Relaxed structures: MgCdSn2O6

One point defect at a time was put into MgCdSn2O6: Mg vacancy; Cd vacancy; Sn vacancy (site 2 of 2). The perfect cell has 40 atoms. Its lattice was held, and the atoms relaxed.

A neutral Sn vacancy (site 2 of 2) in MgCdSn2O6 (R3), 40-atom cell, spin-polarized, relaxed in PBEsol (VASP):
{"group": "R3", "cell": {"a": 10.795, "c": 14.427}, "sites": [["Cd", "3a", 0, 0, 0.659], ["Cd", "9b", 0.1657, 0.3354, 0.9634], ["Mg", "3a", 0, 0, 0.3585], ["Mg", "9b", 0.1696, 0.8301, 0.6928], ["O", "9b", 0.0009, 0.1713, 0.7449], ["O", "9b", 0.012, 0.6782, 0.0901], ["O", "9b", 0.0122, 0.3156, 0.5794], ["O", "9b", 0.0143, 0.1784, 0.0886], ["O", "9b", 0.0159, 0.8173, 0.5843], ["O", "9b", 0.022, 0.868, 0.2499], ["O", "9b", 0.1634, 0.7041, 0.5862], ["O", "9b", 0.1701, 0.4902, 0.09], ["Sn", "3a", 0, 0, 0.1493], ["Sn", "9b", 0.1658, 0.8308, 0.1803], ["Sn", "9b", 0.1663, 0.338, 0.4787]]}
